Y2InGaAl3N7 (Cm)

Y2InGaAl3N7 was derived from In3GaAl3N7 (Cm; itself made from AlN by substitution) by replacing 66.7% of the In by Y in an ordered pattern.

Structure relaxed by HSE06 in the program VASP. Also run on that structure: mBJ (VASP). Relaxed separately: r2SCAN (VASP) and the machine-learned potential PET-MAD-S 1.6.

Computing times, on virtual CPUs of a shared Intel Xeon server
Method | k-points | One run
HSE06 (VASP) | 5×5×2 | 41 min on 16 CPUs
r2SCAN (VASP) | 8×8×3 | 4.1 min on 4 CPUs
mBJ (VASP) | 8×8×3 | 7 min on 2 CPUs
PET-MAD-S 1.6 | n/a | under 1 s on 1 CPU
One run is the wall time to compute the 14-atom cell from scratch, at fixed geometry with those k-points, plus any analysis of its bands, orbitals and charges, which differs between methods. Semilocal runs correct the energies, forces and stresses of HSE06 (VASP) for a coarse k-mesh, and a single run's time leaves them out.

The HSE06 k-mesh is coarse, which can put its gap about 0.05 eV off.

Property | HSE06 | r2SCAN | PET-MAD-S 1.6 | mBJ
Band gap (eV) | 2.86 | 2.13 | n/a | 2.84
Formation energy (eV/atom) | −1.053 | −1.180 | −1.166 | n/a
Volume per atom (Å³) | 13.10 | 13.17 | 13.18 | n/a
Bulk modulus (GPa) | n/a | n/a | 157 | n/a
Harmonic-mean electron mass (m_e) | n/a | 0.283 | n/a | 0.359

In HSE06 the gap is indirect.

At 0 K, PET-MAD-S 1.6 finds no imaginary vibration in a supercell of 56 atoms.

The crystal is monoclinic (Cm). Its primitive cell in POSCAR format:
Y2InGaAl3N7
1.0
0 -3.3322 0
-7.2625 1.6661 -0.0995
2.955 0 -7.5394
N Al Ga Y In
7 3 1 2 1
Direct
0.1619 0.3237 0.1558
0.8514 0.7028 0.3274
0.5529 0.1059 0.4272
0.2998 0.5996 0.6398
0.9927 0.9854 0.7389
0.7253 0.4507 0.8929
0.4083 0.8166 0.0557
0.7248 0.4495 0.1318
0.4153 0.8307 0.292
0.2875 0.575 0.867
0.8593 0.7185 0.5796
0.9954 0.9907 0.0109
0.1514 0.3027 0.4234
0.5741 0.1482 0.7077

Y has 4 N at 2.19 to 2.29 Å; Al has 4 N at 1.88 to 1.98 Å; In has 4 N at 2.11 to 2.18 Å.